Crystal record: PbHg2ZnTe4 (P-4m2)

This crystal was modelled from CdHg2ZnTe4 (P-4m2; itself made from CdTe by substitution) by replacing Cd by Pb.

How was it computed?
Our DFT code relaxed the cell in HSE06, with our DFT code's soft PAW datasets, plane waves to 420 eV, Gaussian smearing of 0.02 eV. A copy was also relaxed with r2SCAN (our DFT code) and r2SCAN+rVV10+SOC (our DFT code).

Computing times, on virtual CPUs of a shared AMD EPYC server
Method | k-points | One run
HSE06 (our DFT code) | 6×6×2 | 77 s on 4 CPUs
r2SCAN (our DFT code) | 6×6×2 | 76 s on 1 CPU
MGGAC (VASP) | 6×6×2 | not given
r2SCAN+rVV10+SOC (our DFT code) | 6×6×2 | 82 s on 2 CPUs
HSE12 (VASP) | 3×3×1 | not given
One run is the wall time to compute the 8-atom cell from scratch, at fixed geometry with those k-points, plus any analysis of its bands, orbitals and charges, which differs between methods.

A machine-learned potential finds that this structure, once disturbed, distorts and gains at least 29 meV per atom.

Where are the atoms?
The crystal is tetragonal (P-4m2). Its primitive cell in fractional coordinates:
a, b, c = 4.616, 4.616, 13.689 Å; α, β, γ = 90°, 90°, 90°
Zn 0.5 0.5 0
Pb 0.5 0.5 0.5
Te 0.5 0 0.3454
Te 0 0.5 0.1033
Te 0.5 0 0.8967
Te 0 0.5 0.6546
Hg 0 0 0.7757
Hg 0 0 0.2243

Zn has 4 Te at 2.71 Å; Hg has 4 Te at 2.84 Å.

What does the calculation predict?
Property | HSE06 | r2SCAN | r2SCAN+rVV10+SOC
Band gap (eV) | 0.79 | 0.43 | 0.20
Formation energy (eV/atom) | −0.319 | −0.269 | −0.214
Volume per atom (Å³) | 36.46 | 36.35 | 35.41
Harmonic-mean electron mass (m_e) | n/a | 0.163 | n/a
Harmonic-mean hole mass (m_e) | n/a | 0.64 | n/a

In HSE06 the gap is indirect. mBJ in the program VASP has no result, as it failed a test of convergence.

What is known of its stability?
At 0 K, HSE06 finds a vibration that is very soft or unstable.